Relaxed structures: SrPdGa

In SrPdGa, a fraction x of the Ga atoms was replaced by Sn. Every composition used one cell of 9 atoms with 3 of these sites, and the atoms and the lattice relaxed.

SrPdGa (P-62m), relaxed in HSE06 (doubtful: the k-mesh, or the interpolation on it, may be too coarse):
{"group": "P-62m", "cell": {"a": 7.389, "c": 4.299}, "sites": [["Ga", "3g", 0, 0.2296, 0.5], ["Pd", "1a", 0, 0, 0], ["Pd", "2d", "1/3", "2/3", 0.5], ["Sr", "3f", 0, 0.5825, 0]]}

Sr3Pd3Ga2Sn (Amm2), relaxed in PBEsol:
{"group": "Amm2", "cell": {"a": 4.361, "b": 12.49, "c": 7.335}, "sites": [["Ga", "4e", 0.5, 0.1166, 0.1193], ["Pd", "2a", 0, 0, 0.0065], ["Pd", "4e", 0.5, 0.1699, 0.4978], ["Sn", "2b", 0.5, 0, 0.7656], ["Sr", "2a", 0, 0, 0.4136], ["Sr", "4d", 0, 0.2108, 0.79]]}

Sr3Pd3Ga2Sn (Amm2), relaxed in HSE06 (doubtful: the cells may differ in a second way, such as a distortion that only some of them made, so their differences needn't come from the stated change):
{"group": "Amm2", "cell": {"a": 4.378, "b": 12.587, "c": 7.793}, "sites": [["Ga", "4e", 0.5, 0.109, 0.0889], ["Pd", "2a", 0, 0, 0.9928], ["Pd", "4e", 0.5, 0.1827, 0.538], ["Sn", "2b", 0.5, 0, 0.747], ["Sr", "2a", 0, 0, 0.4077], ["Sr", "4d", 0, 0.2141, 0.7994]]}

Sr3Pd3GaSn2 (Amm2), relaxed in PBEsol:
{"group": "Amm2", "cell": {"a": 4.366, "b": 12.918, "c": 7.335}, "sites": [["Ga", "2b", 0.5, 0, 0.2384], ["Pd", "2a", 0, 0, 0.0041], ["Pd", "4e", 0.5, 0.1638, 0.4981], ["Sn", "4e", 0.5, 0.121, 0.8826], ["Sr", "2a", 0, 0, 0.5785], ["Sr", "4d", 0, 0.2062, 0.2088]]}

Sr3Pd3GaSn2 (Amm2), relaxed in HSE06:
{"group": "Amm2", "cell": {"a": 4.389, "b": 13.189, "c": 7.466}, "sites": [["Ga", "2b", 0.5, 0, 0.2256], ["Pd", "2a", 0, 0, 0.0003], ["Pd", "4e", 0.5, 0.1675, 0.5056], ["Sn", "4e", 0.5, 0.1203, 0.8822], ["Sr", "2a", 0, 0, 0.5788], ["Sr", "4d", 0, 0.2049, 0.2098]]}

SrPdSn (P-62m), relaxed in PBEsol:
{"group": "P-62m", "cell": {"a": 7.531, "c": 4.342}, "sites": [["Pd", "1a", 0, 0, 0], ["Pd", "2d", "1/3", "2/3", 0.5], ["Sn", "3g", 0, 0.245, 0.5], ["Sr", "3f", 0, 0.5853, 0]]}

SrPdSn (P-62m), relaxed in HSE06:
{"group": "P-62m", "cell": {"a": 7.643, "c": 4.375}, "sites": [["Pd", "1a", 0, 0, 0], ["Pd", "2d", "1/3", "2/3", 0.5], ["Sn", "3g", 0, 0.2421, 0.5], ["Sr", "3f", 0, 0.5864, 0]]}
